Trigonal Co5Cu4Ge2Sb from first principles

This crystal was derived from Ni5Cu4Sn2Sb (P3m1; itself made from Ni3Sn by substitution) by replacing Sn by Ge, then replacing Ni by Co.

Method
PBEsol: plane-wave DFT (VASP), gave the structure
PET-OMat-S: machine-learned potential, relaxed for itself
r2SCAN: meta-GGA DFT (VASP), at the PBEsol geometry

Computing times, on virtual CPUs of a shared Intel Xeon server
Method | k-points | One run
PBEsol (VASP) | 9×9×3 | 5.3 min on 4 CPUs
r2SCAN (VASP) | 9×9×3 | 10 min on 8 CPUs
OFR2 (VASP) | 9×9×3 | 4.2 min on 8 CPUs
PET-OMat-S | n/a | under 1 s on 1 CPU
One run is the wall time to compute the 12-atom cell from scratch, at fixed geometry with those k-points, plus any analysis of its bands, orbitals and charges, which differs between methods.

The density of states is a broadened average over interpolated bands, and can be 20% or more from the value at the Fermi level itself. The spins were started parallel, and another order may lie lower.

Structure
The crystal is trigonal, P3m1 (No. 156), with a = 4.010 Å, c = 10.354 Å. Its sites are Co 1b (1/3, 2/3, 0.2512), 1a (0, 0, 0.4367), 1c (2/3, 1/3, 0.5850), 1c (2/3, 1/3, 0.8258), 1a (0, 0, 0.6811); Cu 1c (2/3, 1/3, 0.0777), 1a (0, 0, 0.1591), 1b (1/3, 2/3, 0.5009), 1b (1/3, 2/3, 0.0032); Ge 1a (0, 0, 0.9170), 1b (1/3, 2/3, 0.7281); Sb 1c (2/3, 1/3, 0.3341).

Properties
Property | PBEsol | PET-OMat-S | r2SCAN
Formation energy (eV/atom) | 0.047 | 0.082 | n/a
Spin moment per atom (μB) | 0.34 | n/a | 0.54
Volume per atom (Å³) | 12.02 | 12.55 | n/a
Bulk modulus (GPa) | n/a | 142 | n/a
Density of states within 0.4 eV of E_F (states/eV per atom) | 0.86 | n/a | 0.61

It has no band gap in PBEsol, and the states at the Fermi level are mainly Co d.

Stability
At 0 K, PET-OMat-S finds no imaginary vibration in a supercell of 48 atoms. In PBEsol it is unstable against its elements.